Relaxed structures from a DFT study of Sn on Te's site in TeO2 (P41212)

They can include metastable forms and reference structures, such as a clean host or a free molecule. Learned potentials proposed many of the starting structures, and made any amorphous part.

A periodic cell (O32SnTe15), relaxed in r2SCAN:
48
Lattice="-9.6885 0 0 0 -9.6885 0 -4.8443 -4.8443 7.7035" pbc="T T T"
Sn -9.52 -9.412 0.34
O -3.133 -1.142 0.42
O -3.116 -5.98 0.549
O -7.894 -5.887 0.518
O -8.098 -1.174 0.54
O -4.215 -8.402 1.372
O -9.054 -3.569 1.432
O -4.139 -3.537 1.355
O -8.957 -8.106 1.691
Te -2.627 -2.322 1.787
Te -7.458 -2.312 1.912
O -10.629 -10.184 2.033
Te -2.587 -7.131 1.954
Te -7.371 -7.006 1.971
O -6.137 -10.392 2.426
O -10.902 -5.596 2.43
O -5.98 -5.361 2.392
O -3.618 -11.37 3.241
O -8.504 -11.479 3.378
O -3.7 -6.59 3.372
O -8.315 -6.314 3.457
Te -9.775 -9.824 3.784
Te -5.031 -9.872 3.865
Te -9.873 -4.953 3.878
Te -4.969 -4.975 3.923
O -11.438 -8.519 4.26
O -6.636 -8.61 4.389
O -11.632 -3.879 4.385
O -6.646 -3.775 4.409
O -10.533 -11.013 4.961
O -5.478 -11.078 5.244
O -10.314 -6.167 5.257
O -5.538 -6.177 5.272
Te -11.95 -7.425 5.716
Te -12.167 -12.402 5.765
Te -7.151 -12.382 5.847
Te -7.14 -7.419 5.766
O -8.561 -4.155 6.219
O -8.454 -9.074 6.266
O -13.316 -8.969 6.256
O -13.399 -4.136 6.34
O -10.92 -12.815 7.146
O -10.865 -7.999 7.153
O -6.068 -7.958 7.23
O -6.198 -13.088 7.33
Te -9.641 -14.367 7.693
Te -14.37 -9.554 7.701
Te -9.56 -9.584 7.684
